CaS2C2O6Cl6 (R-3)

This crystal was derived from CaS2C2O6F6 (R-3) by replacing F by Cl.

VASP relaxed the cell in rev-vdW-DF2, with PBE PAW potentials (C, O, S, Cl, Ca_sv), a 520 eV cutoff, Gaussian smearing of 0.02 eV. That geometry also served for the hybrid HSE06+D3(BJ) (VASP) and r2SCAN+D3(BJ) (GPAW).

Computing times, on virtual CPUs of a shared Intel Xeon server
Method | k-points | One run
rev-vdW-DF2 (VASP) | 4×4×4 | not given
r2SCAN+D3(BJ) (GPAW) | 4×4×4 | 50 min on 8 CPUs
LC-ωPBE (VASP) | 2×2×2 | not given
HSE06+D3(BJ) (VASP) | 2×2×2 | not given
HSE06+BSE (VASP) | 4×4×4 | not given
One run is the wall time to compute the 17-atom cell from scratch, at fixed geometry with those k-points, plus any analysis of its bands, orbitals and charges, which differs between methods. The time of a method with +BSE in its name includes its semilocal bands and screening, but not the run whose gap it borrows.

The formation energy's elemental references include diamond-cubic C and the S8 molecule.

The crystal is trigonal (R-3). Its primitive cell in extended XYZ format, in Å:
17
Lattice="-2.8308 -4.9032 0 -5.6617 0 0 2.8308 1.6344 -11.2675" pbc="T T T"
C -5.662 -3.269 -3.483
C 0 0 -7.784
O 0.928 1.071 -10.024
O -6.589 -4.34 -1.244
O -1.391 0.268 -10.024
O -4.27 -3.536 -1.244
O 0.464 -1.339 -10.024
O -6.126 -1.93 -1.244
Cl -2.062 0.139 -4.023
Cl -3.6 -3.407 -7.244
Cl -4.751 -1.855 -4.023
Cl -0.911 -1.414 -7.244
Cl -1.68 -3.187 -4.023
Cl -3.982 -0.082 -7.244
S -5.662 -3.269 -1.606
S 0 0 -9.662
Ca 0 0 0

Method | Band gap (eV) | Formation energy (eV/atom) | Volume per atom (Å³) | Harmonic-mean electron mass (m_e)
rev-vdW-DF2 | 4.69 | −1.149 | 18.40 | 1.578
HSE06+D3(BJ) | 6.40 | n/a | n/a | n/a
r2SCAN+D3(BJ) | 5.12 | n/a | n/a | 1.559

In rev-vdW-DF2 the gap is direct; the valence edge is mainly Cl p; the conduction edge is mainly Cl p and C s. LC-ωPBE typically makes a semiconductor's gap 4.5 eV too wide. The hybrid LC-ωPBE in the program VASP disagrees on the band gap, giving 12.44 eV. Excitons were added by the Bethe-Salpeter equation (HSE06+BSE, in VASP), on PBEsol bands moved rigidly to the gap of HSE06+D3(BJ). In tests, such excitons' binding energies lay up to 35% above those of published calculations. The ions are held still. In a polar crystal their screening weakens the real binding, at times severalfold if it is well under 1 eV. The equation's k-mesh and limited bands can put its refractive index 5% off, or 10% near the absorption edge. HSE06's gap is often 1 to 3 eV too narrow in a wide-gap crystal, and about 1 eV in a thin film, which puts the excitons too low by as much, and an index up to 15% too high. In HSE06+BSE, the lowest direct exciton's binding energy is 2.26 eV, the lowest bright exciton's energy is 5.47 eV and the mean refractive index at 589 nm is 1.78. The binding energy counts from the smallest direct gap, and that exciton is dark or weak.